Relaxed structures: MoFeAl6

Films of MoFeAl6 with (010) faces were cut to different thicknesses. Each has the bulk's composition, and bare surfaces. Indices refer to the conventional cell of the ordered crystal (C2/m). On the tetragonal axes of the simpler crystal in which Fe and Mo aren't told apart, (010) is of the type {100}. The in-plane lattice was held at the bulk's, and all atoms relaxed.

MoFeAl6 (C2/m), relaxed in PBEsol (GPAW):
{"group": "C2/m", "cell": {"a": 8.91, "b": 3.64, "c": 7.796, "beta": 116.07}, "sites": [["Al", "4i", 0.0017, 0.5, 0.2629], ["Al", "4i", 0.244, 0.5, 0.6211], ["Al", "4i", 0.2474, 0, 0.8727], ["Fe", "2c", 0, 0, 0.5], ["Mo", "2a", 0, 0, 0]]}

The (010) surface of MoFeAl6 (C2/m), 3.6 Å film, relaxed in PBEsol (GPAW) (doubtful):
16
Lattice="8.8952 0.0017 0 -3.4041 7.0153 0 0 0 14.8194" pbc="T T F"
Al 7.787 1.665 5.742
Al -2.296 5.352 5.742
Al 4.962 2.277 6.561
Al 0.529 4.74 6.561
Al 2.378 0.998 6.762
Al 3.113 6.019 6.762
Fe -1.702 3.508 7.021
Mo 0 0 7.269
Mo 2.746 3.509 7.55
Fe 4.448 0.001 7.798
Al 0.367 2.51 8.058
Al 5.124 4.507 8.058
Al 6.679 1.233 8.258
Al -1.188 5.784 8.258
Al 3.854 1.845 9.078
Al 1.637 5.172 9.078

The (010) surface of MoFeAl6 (C2/m), 5.5 Å film, relaxed in PBEsol (GPAW) (doubtful):
24
Lattice="8.8952 0.0017 0 -3.4041 7.0153 0 0 0 16.6389" pbc="T T F"
Al 5.286 2.484 6.33
Al 0.206 4.533 6.33
Al 1.923 0.882 6.446
Al 3.569 6.135 6.446
Al -0.862 1.881 6.553
Mo 2.746 3.509 6.577
Al 6.353 5.136 6.553
Fe 4.448 0.001 6.867
Mo 0 0 8.319
Al 6.235 0.911 8.319
Al 3.609 1.754 8.319
Al 0.939 2.68 8.319
Fe -1.702 3.508 8.319
Al 4.552 4.337 8.319
Al 1.882 5.263 8.319
Al -0.744 6.106 8.319
Fe 4.448 0.001 9.772
Al -0.862 1.881 10.086
Mo 2.746 3.509 10.062
Al 6.353 5.136 10.086
Al 1.923 0.882 10.193
Al 3.569 6.135 10.193
Al 5.286 2.484 10.309
Al 0.206 4.533 10.309

The (010) surface of MoFeAl6 (C2/m), 7.3 Å film, relaxed in PBEsol (GPAW) (doubtful):
32
Lattice="8.8952 0.0017 0 -3.4041 7.0153 0 0 0 18.4583" pbc="T T F"
Al 5.235 2.438 6.255
Al 0.256 4.579 6.255
Al 1.922 0.885 6.469
Al -0.935 2.001 6.504
Al 6.426 5.016 6.504
Al 3.569 6.132 6.469
Mo 2.746 3.509 6.636
Fe 4.448 0.001 6.938
Mo 0 0 8.258
Al 6.233 0.915 8.287
Al 0.914 2.667 8.29
Al 4.577 4.35 8.29
Al -0.742 6.102 8.287
Al 3.616 1.746 8.366
Al 1.876 5.271 8.366
Fe -1.702 3.508 8.526
Fe 4.448 0.001 9.932
Al 8.025 1.764 10.092
Al -2.534 5.253 10.092
Al 1.831 0.842 10.168
Al 5.408 2.595 10.172
Mo 2.746 3.509 10.201
Al 0.083 4.422 10.172
Al 3.66 6.175 10.168
Fe -1.702 3.508 11.521
Mo 0 0 11.823
Al 3.681 1.507 11.955
Al 0.824 2.623 11.989
Al 4.667 4.394 11.989
Al 1.81 5.51 11.955
Al 6.405 1.072 12.204
Al -0.914 5.945 12.204

The (010) surface of MoFeAl6 (C2/m), 9.1 Å film, relaxed in PBEsol (GPAW) (doubtful):
40
Lattice="8.8952 0.0017 0 -3.4041 7.0153 0 0 0 20.2778" pbc="T T F"
Al 5.203 2.374 6.212
Al 0.288 4.643 6.212
Al 1.948 0.858 6.47
Al -0.994 2.077 6.458
Al 6.485 4.94 6.458
Al 3.543 6.159 6.47
Mo 2.746 3.509 6.623
Fe 4.448 0.001 7.028
Al 0.892 2.663 8.233
Al 4.599 4.354 8.233
Mo 0 0 8.281
Al 6.255 0.931 8.325
Al -0.764 6.086 8.325
Al 3.618 1.745 8.386
Al 1.873 5.272 8.386
Fe -1.702 3.508 8.617
Fe 4.448 0.001 10.139
Al 1.76 0.9 10.139
Al -0.845 1.772 10.139
Al 5.43 2.682 10.139
Mo 2.746 3.509 10.139
Al 0.061 4.335 10.139
Al 6.336 5.245 10.139
Al 3.731 6.117 10.139
Fe -1.702 3.508 11.661
Al 3.618 1.745 11.891
Al 1.873 5.272 11.891
Mo 0 0 11.997
Al 6.255 0.931 11.953
Al 0.892 2.663 12.044
Al 4.599 4.354 12.044
Al -0.764 6.086 11.953
Fe 4.448 0.001 13.25
Mo 2.746 3.509 13.654
Al 1.948 0.858 13.808
Al -0.994 2.077 13.82
Al 6.485 4.94 13.82
Al 3.543 6.159 13.808
Al 5.203 2.374 14.065
Al 0.288 4.643 14.065
